Relaxed structures: ZrTaC2

The outermost plane of Ta on both faces of a (010) film of ZrTaC2 was replaced by Al, Mo or W. The film has 16 atoms in its cell. They relaxed, at the in-plane lattice that an earlier step gave it.

A (010) film of ZrTaC2, about 9 Å thick, relaxed in PBEsol (Quantum ESPRESSO):
16
Lattice="6.438 0 0 0 3.2039 0 0 0 19.8357" pbc="T T F"
C 2.324 0 6.464
C 5.702 0 6.525
Zr 4.025 1.602 6.527
Ta 0.794 1.602 6.704
C 4.087 1.602 8.719
Zr 2.43 0 8.811
Ta 5.621 0 8.829
C 0.759 1.602 8.771
Ta 0.817 1.602 11.007
Zr 4.008 1.602 11.025
C 2.351 0 11.117
C 5.679 0 11.064
Ta 5.644 0 13.131
Zr 2.413 0 13.308
C 0.736 1.602 13.311
C 4.114 1.602 13.372

A (010) film of ZrTaC2, about 9 Å thick, relaxed in r2SCAN (VASP):
16
Lattice="6.438 0 0 0 3.2039 0 0 0 19.8357" pbc="T T F"
C 2.324 0 6.431
C 5.703 0 6.489
Zr 4.025 1.602 6.487
Ta 0.792 1.602 6.676
C 4.089 1.602 8.7
Zr 2.432 0 8.8
Ta 5.622 0 8.824
C 0.759 1.602 8.75
Ta 0.816 1.602 11.012
Zr 4.006 1.602 11.035
C 2.349 0 11.136
C 5.679 0 11.085
Ta 5.646 0 13.159
Zr 2.413 0 13.349
C 0.735 1.602 13.347
C 4.114 1.602 13.405

A (010) film of ZrTaC2, about 9 Å thick, with Al for the outermost Ta, relaxed in PBEsol (Quantum ESPRESSO):
16
Lattice="6.438 0 0 0 3.2039 0 0 0 19.9086" pbc="T T F"
C 2.363 0 6.526
Zr 4.016 1.602 6.516
C 5.715 0 6.616
Al 0.846 1.602 6.729
Zr 2.39 0 8.808
Ta 5.652 0 8.751
C 4.084 1.602 8.756
C 0.745 1.602 8.874
C 5.693 0 11.034
Zr 4.048 1.602 11.101
C 2.354 0 11.153
Ta 0.786 1.602 11.157
Al 5.592 0 13.18
C 0.723 1.602 13.293
Zr 2.422 0 13.393
C 4.075 1.602 13.382

A (010) film of ZrTaC2, about 9 Å thick, with Al for the outermost Ta, relaxed in r2SCAN (VASP):
16
Lattice="6.438 0 0 0 3.2039 0 0 0 19.9086" pbc="T T F"
C 2.355 0 6.503
Zr 3.997 1.602 6.459
C 5.716 0 6.597
Al 0.846 1.602 6.699
Ta 5.654 0 8.703
C 4.081 1.602 8.737
Zr 2.385 0 8.784
C 0.743 1.602 8.857
C 5.695 0 11.052
Zr 4.053 1.602 11.125
C 2.357 0 11.172
Ta 0.784 1.602 11.206
Al 5.592 0 13.209
C 0.722 1.602 13.312
Zr 2.441 0 13.449
C 4.083 1.602 13.405

A (010) film of ZrTaC2, about 9 Å thick, with Mo for the outermost Ta, relaxed in PBEsol (Quantum ESPRESSO):
16
Lattice="6.438 0 0 0 3.2039 0 0 0 19.9086" pbc="T T F"
C 2.3 0 6.522
C 5.727 0 6.598
Zr 4.033 1.602 6.568
Mo 0.808 1.602 6.828
C 4.091 1.602 8.748
Zr 2.433 0 8.847
C 0.77 1.602 8.821
Ta 5.629 0 8.873
Ta 0.809 1.602 11.035
C 5.668 0 11.088
Zr 4.005 1.602 11.061
C 2.347 0 11.161
Mo 5.63 0 13.081
Zr 2.405 0 13.341
C 0.711 1.602 13.311
C 4.138 1.602 13.386

A (010) film of ZrTaC2, about 9 Å thick, with Mo for the outermost Ta, relaxed in r2SCAN (VASP):
16
Lattice="6.438 0 0 0 3.2039 0 0 0 19.9086" pbc="T T F"
C 2.308 0 6.49
Zr 4.034 1.602 6.528
C 5.728 0 6.569
Mo 0.811 1.602 6.804
C 4.094 1.602 8.732
Zr 2.436 0 8.836
C 0.77 1.602 8.81
Ta 5.631 0 8.867
Ta 0.807 1.602 11.042
C 5.668 0 11.099
Zr 4.002 1.602 11.072
C 2.344 0 11.177
Mo 5.627 0 13.105
C 0.71 1.602 13.34
Zr 2.404 0 13.38
C 4.13 1.602 13.419

A (010) film of ZrTaC2, about 9 Å thick, with W for the outermost Ta, relaxed in PBEsol (Quantum ESPRESSO):
16
Lattice="6.438 0 0 0 3.2039 0 0 0 19.9086" pbc="T T F"
C 2.275 0 6.513
C 5.733 0 6.575
Zr 4.029 1.602 6.566
W 0.796 1.602 6.825
C 4.088 1.602 8.742
C 0.769 1.602 8.813
Zr 2.438 0 8.856
Ta 5.621 0 8.882
Ta 0.817 1.602 11.026
C 5.669 0 11.095
Zr 4 1.602 11.053
C 2.35 0 11.166
W 5.642 0 13.083
Zr 2.409 0 13.343
C 0.705 1.602 13.333
C 4.163 1.602 13.396

A (010) film of ZrTaC2, about 9 Å thick, with W for the outermost Ta, relaxed in r2SCAN (VASP):
16
Lattice="6.438 0 0 0 3.2039 0 0 0 19.9086" pbc="T T F"
C 2.276 0 6.484
C 5.736 0 6.545
Zr 4.03 1.602 6.528
W 0.796 1.602 6.806
C 4.091 1.602 8.725
Zr 2.441 0 8.847
C 0.769 1.602 8.797
Ta 5.621 0 8.88
Ta 0.817 1.602 11.029
C 5.669 0 11.112
Zr 3.997 1.602 11.061
C 2.347 0 11.184
W 5.642 0 13.103
Zr 2.408 0 13.38
C 0.702 1.602 13.363
C 4.162 1.602 13.424
